Tetragonal Hf2OsPdP2 from first principles

Hf2OsPdP2 was derived from Hf2RuPdBi2 (I-42d) by replacing Bi by P, then rearranging the Ru and Pd atoms into a pattern of space group P-4m2, then replacing Ru by Os.

Method
VASP relaxed the cell in r2SCAN, with PBE PAW potentials (P, Pd, Hf_pv, Os), a 450 eV cutoff, Gaussian smearing of 0.1 eV. A copy was also relaxed with the hybrid HSE06 (VASP) and PBEsol (VASP).

Computing times, on virtual CPUs of a shared Intel Xeon server
Method | k-points | One run
r2SCAN (VASP) | 9×9×6 | 2.2 min on 1 CPU
PBEsol (VASP) | 9×9×6 | 63 s on 1 CPU
MS1 (VASP) | 9×9×6 | 5 min on 1 CPU
TPSS (VASP) | 9×9×6 | 2.8 min on 1 CPU
HSE06 (VASP) | 4×4×3 | 2.1 min on 16 CPUs
One run is the wall time to compute the 6-atom cell from scratch, at fixed geometry with those k-points, plus any analysis of its bands, orbitals and charges, which differs between methods. Semilocal runs correct the energies, forces and stresses of HSE06 (VASP) for a coarse k-mesh, and a single run's time leaves them out.

Spin-orbit coupling is left out of the properties listed below, though the crystal holds Os. The formation energy's elemental references include orthorhombic P. The HSE06 k-mesh is coarse, which can put its gap about 0.05 eV off. The density of states is a broadened average over interpolated bands, and can be 20% or more from the value at the Fermi level itself.

Structure
The crystal is tetragonal (P-4m2). Its primitive cell in JSON:
{"lattice_angstrom": [[2.978, -2.978, 0.0], [2.978, 2.978, 0.0], [0.0, 0.0, 6.0258]], "species": ["Os", "Pd", "Hf", "Hf", "P", "P"], "fractional": [[0.5, 0.5, 0.5], [0.0, 0.0, 0.0], [0.0, 0.5, 0.7551], [0.5, 0.0, 0.2449], [0.5, 0.0, 0.7306], [0.0, 0.5, 0.2694]]}

Properties
Property | r2SCAN | HSE06 | PBEsol
Band gap (eV) | 0.24 | 0.70 | 0.00
Formation energy (eV/atom) | −0.770 | −0.839 | −0.701
Volume per atom (Å³) | 17.81 | 17.63 | 17.54
Bulk modulus (GPa) | 172 | n/a | 174
Density of states at E_F (states/eV per atom) | n/a | n/a | 0.02
Shear modulus (GPa) | 54 | n/a | 52

Stability
At 0 K, PBEsol finds no imaginary vibration at the zone centre.